CuAgHgSnS2Se2 (P1)

This crystal was built from Cu2HgSnS2Se2 (Fmm2) by rearranging the Cu and Hg atoms into a pattern of space group P1, then replacing 50% of the Cu by Ag in an ordered pattern.

We optimised the atoms and lattice with plane-wave r2SCAN in VASP. We then ran the hybrid HSE06 (VASP) on the result. For comparison we relaxed it with PBEsol (VASP).

Computing times, on virtual CPUs of a shared Intel Xeon server
Method | k-points | One run
r2SCAN (VASP) | 4×4×3 | not given
r2SCAN (GPAW) | 4×4×3 | 27 min on 8 CPUs
PBEsol (VASP) | 4×4×3 | not given
LC-ωPBE (VASP) | 2×2×2 | not given
HSE06 (VASP) | 2×2×2 | not given
One run is the wall time to compute the 16-atom cell from scratch, at fixed geometry with those k-points, plus any analysis of its bands, orbitals and charges, which differs between methods.

Spin-orbit coupling is left out of the properties listed below, though the crystal holds Hg. The formation energy's elemental references include the S8 molecule.

The crystal is triclinic (P1). Its primitive cell in POSCAR format:
CuAgHgSnS2Se2
1.0
-0.0259 -4.1597 -5.863
-0.0348 -4.1207 5.8349
-8.1062 -0.0604 0.0068
S Ag Cu Hg Se Sn
4 2 2 2 4 2
Direct
0.0815 0.8767 0.7337
0.6295 0.3723 0.2613
0.1135 0.8844 0.2611
0.638 0.4091 0.7466
0.2806 0.2407 0.7266
0.7354 0.7485 0.2656
0.7433 0.7476 0.7417
0.7117 0.2631 0.5126
0.2561 0.2778 0.2605
0.2421 0.7774 0.9897
0.0787 0.3814 0.51
0.6324 0.8819 0.986
0.6147 0.9001 0.5208
0.1116 0.3757 0.9829
0.2388 0.7601 0.505
0.7322 0.2632 0.9959

Band gap (eV): r2SCAN gives 0.00, HSE06 gives 0.41, PBEsol gives 0.00
Formation energy (eV/atom): r2SCAN gives −0.313, PBEsol gives −0.244
Volume per atom (Å³): r2SCAN gives 24.54, PBEsol gives 23.90

It has no band gap in r2SCAN. GAM in the program VASP disagrees on the volume per atom, giving 27.02 Å³.

At 0 K, the machine-learned potential PET-OMAD-S finds no imaginary vibration at the zone centre. Its r2SCAN energy of mixing from Cu2HgSnS2Se2 and Ag2HgSnS2Se2 in the P1 structure is +5 meV/atom.